Relaxed structures: TiCo2

In TiCo2, one Co atom in 16 was replaced by Cu, Ir or Pt. All runs used one cell of 24 atoms, in which the atoms and the lattice relaxed.

TiCo2 (Fd-3m), relaxed in SOGGA (VASP):
{"group": "Fd-3m", "origin": 2, "cell": {"a": 6.533}, "sites": [["Co", "16c", 0, 0, 0], ["Ti", "8b", 0.125, 0.125, 0.625]]}

TiCo2 (Fd-3m), relaxed in HISS (our DFT code):
{"group": "Fd-3m", "origin": 2, "cell": {"a": 6.527}, "sites": [["Co", "16c", 0, 0, 0], ["Ti", "8b", 0.125, 0.125, 0.625]]}

Cu substituting for Co in TiCo2 (Fd-3m), 1 in 16, relaxed in r2SCAN (our DFT code):
{"group": "R-3m", "cell": {"a": 9.339, "c": 11.383}, "sites": [["Co", "9e", 0, 0.5, 0], ["Co", "18g", 0, 0.2502, 0.5], ["Co", "18h", 0.0834, 0.1667, 0.1696], ["Cu", "3a", 0, 0, 0], ["Ti", "6c", 0, 0, 0.3769], ["Ti", "18h", 0.0032, 0.5016, 0.3745]]}

Cu substituting for Co in TiCo2 (Fd-3m), 1 in 16, relaxed in PBEsol (our DFT code):
{"group": "R-3m", "cell": {"a": 9.301, "c": 11.344}, "sites": [["Co", "9e", 0, 0.5, 0], ["Co", "18g", 0, 0.2502, 0.5], ["Co", "18h", 0.0834, 0.1668, 0.1695], ["Cu", "3a", 0, 0, 0], ["Ti", "6c", 0, 0, 0.3768], ["Ti", "18h", 0.003, 0.5015, 0.3746]]}

Cu substituting for Co in TiCo2 (Fd-3m), 1 in 16, relaxed in SOGGA (VASP):
{"group": "R-3m", "cell": {"a": 9.274, "c": 11.31}, "sites": [["Co", "9e", 0, 0.5, 0], ["Co", "18g", 0, 0.2502, 0.5], ["Co", "18h", 0.0834, 0.1669, 0.1695], ["Cu", "3a", 0, 0, 0], ["Ti", "6c", 0, 0, 0.3767], ["Ti", "18h", 0.0029, 0.5015, 0.3746]]}

Cu substituting for Co in TiCo2 (Fd-3m), 1 in 16, relaxed in r2SCAN+rVV10 (our DFT code):
{"group": "R-3m", "cell": {"a": 9.314, "c": 11.353}, "sites": [["Co", "9e", 0, 0.5, 0], ["Co", "18g", 0, 0.2502, 0.5], ["Co", "18h", 0.0834, 0.1667, 0.1695], ["Cu", "3a", 0, 0, 0], ["Ti", "6c", 0, 0, 0.3768], ["Ti", "18h", 0.003, 0.5015, 0.3746]]}

Cu substituting for Co in TiCo2 (Fd-3m), 1 in 16, relaxed in HSE06 (our DFT code):
{"group": "R-3m", "cell": {"a": 9.33, "c": 11.275}, "sites": [["Co", "9e", 0, 0.5, 0], ["Co", "18g", 0, 0.2509, 0.5], ["Co", "18h", 0.0827, 0.1654, 0.1703], ["Cu", "3a", 0, 0, 0], ["Ti", "6c", 0, 0, 0.3783], ["Ti", "18h", 0.0062, 0.5031, 0.3734]]}

Cu substituting for Co in TiCo2 (Fd-3m), 1 in 16, relaxed in HISS (our DFT code):
{"group": "R-3m", "cell": {"a": 9.349, "c": 11.166}, "sites": [["Co", "9e", 0, 0.5, 0], ["Co", "18g", 0, 0.2513, 0.5], ["Co", "18h", 0.0817, 0.1633, 0.1707], ["Cu", "3a", 0, 0, 0], ["Ti", "6c", 0, 0, 0.3787], ["Ti", "18h", 0.0103, 0.5052, 0.3714]]}

Ir substituting for Co in TiCo2 (Fd-3m), 1 in 16, relaxed in r2SCAN (our DFT code):
{"group": "R-3m", "cell": {"a": 9.326, "c": 11.571}, "sites": [["Co", "9e", 0, 0.5, 0], ["Co", "18g", 0, 0.2498, 0.5], ["Co", "18h", 0.0841, 0.1682, 0.1722], ["Ir", "3a", 0, 0, 0], ["Ti", "6c", 0, 0, 0.3768], ["Ti", "18h", 0.004, 0.502, 0.3754]]}

Ir substituting for Co in TiCo2 (Fd-3m), 1 in 16, relaxed in PBEsol (our DFT code):
{"group": "R-3m", "cell": {"a": 9.292, "c": 11.521}, "sites": [["Co", "9e", 0, 0.5, 0], ["Co", "18g", 0, 0.2497, 0.5], ["Co", "18h", 0.0841, 0.1682, 0.1721], ["Ir", "3a", 0, 0, 0], ["Ti", "6c", 0, 0, 0.3767], ["Ti", "18h", 0.0039, 0.5019, 0.3753]]}

Ir substituting for Co in TiCo2 (Fd-3m), 1 in 16, relaxed in SOGGA (VASP):
{"group": "R-3m", "cell": {"a": 9.265, "c": 11.488}, "sites": [["Co", "9e", 0, 0.5, 0], ["Co", "18g", 0, 0.2497, 0.5], ["Co", "18h", 0.0842, 0.1683, 0.1721], ["Ir", "3a", 0, 0, 0], ["Ti", "6c", 0, 0, 0.3766], ["Ti", "18h", 0.0037, 0.5019, 0.3753]]}

Ir substituting for Co in TiCo2 (Fd-3m), 1 in 16, relaxed in r2SCAN+rVV10 (our DFT code):
{"group": "R-3m", "cell": {"a": 9.302, "c": 11.54}, "sites": [["Co", "9e", 0, 0.5, 0], ["Co", "18g", 0, 0.2498, 0.5], ["Co", "18h", 0.0841, 0.1682, 0.1722], ["Ir", "3a", 0, 0, 0], ["Ti", "6c", 0, 0, 0.3768], ["Ti", "18h", 0.004, 0.502, 0.3754]]}

Ir substituting for Co in TiCo2 (Fd-3m), 1 in 16, relaxed in HSE06 (our DFT code):
{"group": "R-3m", "cell": {"a": 9.274, "c": 11.53}, "sites": [["Co", "9e", 0, 0.5, 0], ["Co", "18g", 0, 0.25, 0.5], ["Co", "18h", 0.0841, 0.1681, 0.172], ["Ir", "3a", 0, 0, 0], ["Ti", "6c", 0, 0, 0.3774], ["Ti", "18h", 0.0052, 0.5026, 0.3756]]}

Ir substituting for Co in TiCo2 (Fd-3m), 1 in 16, relaxed in HISS (our DFT code):
{"group": "R-3m", "cell": {"a": 9.225, "c": 11.562}, "sites": [["Co", "9e", 0, 0.5, 0], ["Co", "18g", 0, 0.2495, 0.5], ["Co", "18h", 0.0839, 0.1678, 0.1709], ["Ir", "3a", 0, 0, 0], ["Ti", "6c", 0, 0, 0.3792], ["Ti", "18h", 0.0075, 0.5038, 0.3768]]}

Pt substituting for Co in TiCo2 (Fd-3m), 1 in 16, relaxed in r2SCAN (our DFT code):
{"group": "R-3m", "cell": {"a": 9.334, "c": 11.594}, "sites": [["Co", "9e", 0, 0.5, 0], ["Co", "18g", 0, 0.2501, 0.5], ["Co", "18h", 0.0837, 0.1675, 0.1748], ["Pt", "3a", 0, 0, 0], ["Ti", "6c", 0, 0, 0.3781], ["Ti", "18h", 0.0056, 0.5028, 0.3755]]}

Pt substituting for Co in TiCo2 (Fd-3m), 1 in 16, relaxed in PBEsol (our DFT code):
{"group": "R-3m", "cell": {"a": 9.301, "c": 11.537}, "sites": [["Co", "9e", 0, 0.5, 0], ["Co", "18g", 0, 0.25, 0.5], ["Co", "18h", 0.0838, 0.1677, 0.1745], ["Pt", "3a", 0, 0, 0], ["Ti", "6c", 0, 0, 0.3779], ["Ti", "18h", 0.0054, 0.5027, 0.3753]]}

Pt substituting for Co in TiCo2 (Fd-3m), 1 in 16, relaxed in SOGGA (VASP):
{"group": "R-3m", "cell": {"a": 9.273, "c": 11.503}, "sites": [["Co", "9e", 0, 0.5, 0], ["Co", "18g", 0, 0.25, 0.5], ["Co", "18h", 0.0839, 0.1678, 0.1742], ["Pt", "3a", 0, 0, 0], ["Ti", "6c", 0, 0, 0.3777], ["Ti", "18h", 0.005, 0.5025, 0.3753]]}

Pt substituting for Co in TiCo2 (Fd-3m), 1 in 16, relaxed in r2SCAN+rVV10 (our DFT code):
{"group": "R-3m", "cell": {"a": 9.31, "c": 11.562}, "sites": [["Co", "9e", 0, 0.5, 0], ["Co", "18g", 0, 0.2501, 0.5], ["Co", "18h", 0.0838, 0.1675, 0.1747], ["Pt", "3a", 0, 0, 0], ["Ti", "6c", 0, 0, 0.3781], ["Ti", "18h", 0.0055, 0.5027, 0.3754]]}

Pt substituting for Co in TiCo2 (Fd-3m), 1 in 16, relaxed in HSE06 (our DFT code):
{"group": "R-3m", "cell": {"a": 9.252, "c": 11.662}, "sites": [["Co", "9e", 0, 0.5, 0], ["Co", "18g", 0, 0.2507, 0.5], ["Co", "18h", 0.0833, 0.1665, 0.1755], ["Pt", "3a", 0, 0, 0], ["Ti", "6c", 0, 0, 0.3784], ["Ti", "18h", 0.0073, 0.5036, 0.3757]]}

Pt substituting for Co in TiCo2 (Fd-3m), 1 in 16, relaxed in HISS (our DFT code):
{"group": "R-3m", "cell": {"a": 9.184, "c": 11.73}, "sites": [["Co", "9e", 0, 0.5, 0], ["Co", "18g", 0, 0.2512, 0.5], ["Co", "18h", 0.0828, 0.1656, 0.1759], ["Pt", "3a", 0, 0, 0], ["Ti", "6c", 0, 0, 0.3795], ["Ti", "18h", 0.0085, 0.5043, 0.3769]]}
